Relaxed structures: In2MnZr2S6

Films of In2MnZr2S6 with (010) faces were cut to different thicknesses. Each has the bulk's composition, and bare surfaces. Indices refer to the conventional cell of the ordered crystal (C2/m). The in-plane lattice was held at the bulk's, and all atoms relaxed.

The (010) surface of In2MnZr2S6 (C2/m), 5.4 Å film, spin-polarized, not the ground state, relaxed in HSE06:
11
Lattice="7.7865 0.0441 0 -1.7472 6.1718 0 0 0 16.6589" pbc="T T F"
In 3.02 3.108 6.316
S 6.088 1.724 6.432
S -0.049 4.492 6.432
Zr 0 0 6.858
S 1.349 1.529 8.329
Mn -0.874 3.086 8.329
S 4.69 4.687 8.329
Zr 0 0 9.801
S 6.088 1.724 10.227
S -0.049 4.492 10.227
In 3.02 3.108 10.342

The (010) surface of In2MnZr2S6 (C2/m), 5.4 Å film, spin-polarized, not the ground state, relaxed in PBEsol (doubtful):
11
Lattice="7.5614 0.0009 0 -1.7303 6.0138 0 0 0 16.6589" pbc="T T F"
In 2.916 3.007 6.348
S 5.782 1.655 6.571
S 0.049 4.359 6.571
Zr 0 0 6.89
S 1.123 1.729 8.329
Mn -0.865 3.007 8.329
S 4.708 4.285 8.329
Zr 0 0 9.769
S 5.782 1.655 10.088
S 0.049 4.359 10.088
In 2.916 3.007 10.311

The (010) surface of In2MnZr2S6 (C2/m), 5.4 Å film, spin-polarized, not the ground state, relaxed in r2SCAN:
11
Lattice="7.7283 0.0219 0 -1.7517 6.1652 0 0 0 16.6589" pbc="T T F"
In 2.988 3.094 6.326
S 6.008 1.701 6.465
S -0.031 4.486 6.465
Zr 0 0 6.857
S 1.351 1.555 8.329
Mn -0.876 3.083 8.329
S 4.625 4.632 8.329
Zr 0 0 9.802
S 6.008 1.701 10.193
S -0.031 4.486 10.193
In 2.988 3.094 10.333

The (010) surface of In2MnZr2S6 (C2/m), 10.9 Å film, spin-polarized, not the ground state, relaxed in HSE06:
22
Lattice="7.7865 0.0441 0 -1.7472 6.1718 0 0 0 22.1046" pbc="T T F"
S 6.048 1.373 5.649
S -0.009 4.843 5.649
In 3.02 3.108 6.206
Zr 0 0 6.614
Mn -0.874 3.086 7.08
S 0.909 1.608 8.178
S 5.131 4.608 8.178
In 3.02 3.108 10.054
Zr 0 0 10.248
S 5.748 1.555 10.323
S 0.292 4.661 10.323
S 1.165 1.575 11.782
S 4.874 4.641 11.782
Zr -0.874 3.086 11.857
In 3.893 0.022 12.05
S 6.004 1.522 13.926
S 0.035 4.694 13.926
Mn 0 0 15.024
Zr -0.874 3.086 15.491
In 3.893 0.022 15.898
S 0.865 1.757 16.456
S 5.175 4.459 16.456

The (010) surface of In2MnZr2S6 (C2/m), 10.9 Å film, spin-polarized, not the ground state, relaxed in PBEsol:
22
Lattice="7.5614 0.0009 0 -1.7303 6.0138 0 0 0 22.1046" pbc="T T F"
S 5.79 1.337 5.753
S 0.041 4.678 5.753
In 2.916 3.007 6.368
Zr 0 0 6.68
Mn -0.865 3.007 7.108
S 0.833 1.641 8.241
S 4.998 4.374 8.241
In 2.916 3.007 10.042
Zr 0 0 10.242
S 5.486 1.457 10.332
S 0.345 4.557 10.332
S 1.21 1.551 11.773
S 4.621 4.464 11.773
Zr -0.865 3.007 11.863
In 3.781 0 12.062
S 5.863 1.367 13.864
S -0.032 4.648 13.864
Mn 0 0 14.996
Zr -0.865 3.007 15.425
In 3.781 0 15.737
S 0.906 1.671 16.351
S 4.925 4.344 16.351

The (010) surface of In2MnZr2S6 (C2/m), 10.9 Å film, spin-polarized, not the ground state, relaxed in r2SCAN:
22
Lattice="7.7283 0.0219 0 -1.7517 6.1652 0 0 0 22.1046" pbc="T T F"
S 5.969 1.364 5.667
S 0.008 4.823 5.667
In 2.988 3.094 6.285
Zr 0 0 6.61
Mn -0.876 3.083 7.055
S 0.878 1.629 8.181
S 5.099 4.558 8.181
In 2.988 3.094 10.044
Zr 0 0 10.238
S 5.664 1.52 10.331
S 0.312 4.667 10.331
S 1.188 1.584 11.773
S 4.789 4.603 11.773
Zr -0.876 3.083 11.867
In 3.864 0.011 12.061
S 5.975 1.476 13.924
S 0.002 4.712 13.924
Mn 0 0 15.049
Zr -0.876 3.083 15.494
In 3.864 0.011 15.819
S 0.884 1.74 16.437
S 5.093 4.447 16.437

The (010) surface of In2MnZr2S6 (C2/m), 16.3 Å film, spin-polarized, not the ground state, relaxed in HSE06:
33
Lattice="7.7865 0.0441 0 -1.7472 6.1718 0 0 0 27.5503" pbc="T T F"
S 6.068 1.4 5.603
S -0.029 4.815 5.603
In 3.02 3.108 6.061
Zr 0 0 6.555
Mn -0.874 3.086 7.105
S 0.959 1.597 8.113
S 5.08 4.619 8.113
In 3.02 3.108 10.023
Zr 0 0 10.155
S 5.788 1.58 10.187
S 0.251 4.636 10.187
S 1.139 1.481 11.816
S 4.9 4.735 11.816
Zr -0.874 3.086 11.861
In 3.893 0.022 11.981
Mn 0 0 13.775
S 5.894 1.73 13.775
S 0.145 4.486 13.775
In 3.893 0.022 15.57
S 1.139 1.481 15.734
Zr -0.874 3.086 15.689
S 4.9 4.735 15.734
Zr 0 0 17.395
S 5.788 1.58 17.363
S 0.251 4.636 17.363
In 3.02 3.108 17.527
S 0.959 1.597 19.438
S 5.08 4.619 19.438
Mn -0.874 3.086 20.445
Zr 0 0 20.995
In 3.02 3.108 21.489
S 6.068 1.4 21.948
S -0.029 4.815 21.948

The (010) surface of In2MnZr2S6 (C2/m), 16.3 Å film, spin-polarized, not the ground state, relaxed in PBEsol:
33
Lattice="7.5614 0.0009 0 -1.7303 6.0138 0 0 0 27.5503" pbc="T T F"
S 5.81 1.363 5.779
S 0.022 4.651 5.779
In 2.916 3.007 6.279
Zr 0 0 6.692
Mn -0.865 3.007 7.197
S 0.903 1.629 8.238
S 4.928 4.385 8.238
In 2.916 3.007 10.095
Zr 0 0 10.219
S 5.536 1.497 10.236
S 0.295 4.517 10.236
S 1.16 1.439 11.904
Zr -0.865 3.007 11.911
S 4.671 4.575 11.904
In 3.781 0 11.987
Mn 0 0 13.775
S 5.687 1.557 13.775
S 0.144 4.457 13.775
In 3.781 0 15.563
S 1.16 1.439 15.646
Zr -0.865 3.007 15.639
S 4.671 4.575 15.646
Zr 0 0 17.331
S 5.536 1.497 17.315
S 0.295 4.517 17.315
In 2.916 3.007 17.456
S 0.903 1.629 19.312
S 4.928 4.385 19.312
Mn -0.865 3.007 20.353
Zr 0 0 20.858
In 2.916 3.007 21.271
S 5.81 1.363 21.771
S 0.022 4.651 21.771

The (010) surface of In2MnZr2S6 (C2/m), 16.3 Å film, spin-polarized, not the ground state, relaxed in r2SCAN:
33
Lattice="7.7283 0.0219 0 -1.7517 6.1652 0 0 0 27.5503" pbc="T T F"
S 5.99 1.392 5.629
S -0.013 4.795 5.629
In 2.988 3.094 6.133
Zr 0 0 6.559
Mn -0.876 3.083 7.087
S 0.941 1.618 8.117
S 5.036 4.569 8.117
In 2.988 3.094 10.028
Zr 0 0 10.152
S 5.709 1.553 10.186
S 0.268 4.634 10.186
S 1.147 1.477 11.83
S 4.829 4.71 11.83
Zr -0.876 3.083 11.863
In 3.864 0.011 11.979
Mn 0 0 13.775
S 5.849 1.678 13.775
S 0.127 4.509 13.775
In 3.864 0.011 15.572
S 1.147 1.477 15.721
Zr -0.876 3.083 15.687
S 4.829 4.71 15.721
Zr 0 0 17.398
S 5.709 1.553 17.365
S 0.268 4.634 17.365
In 2.988 3.094 17.522
S 0.941 1.618 19.433
S 5.036 4.569 19.433
Mn -0.876 3.083 20.463
Zr 0 0 20.991
In 2.988 3.094 21.418
S 5.99 1.392 21.922
S -0.013 4.795 21.922
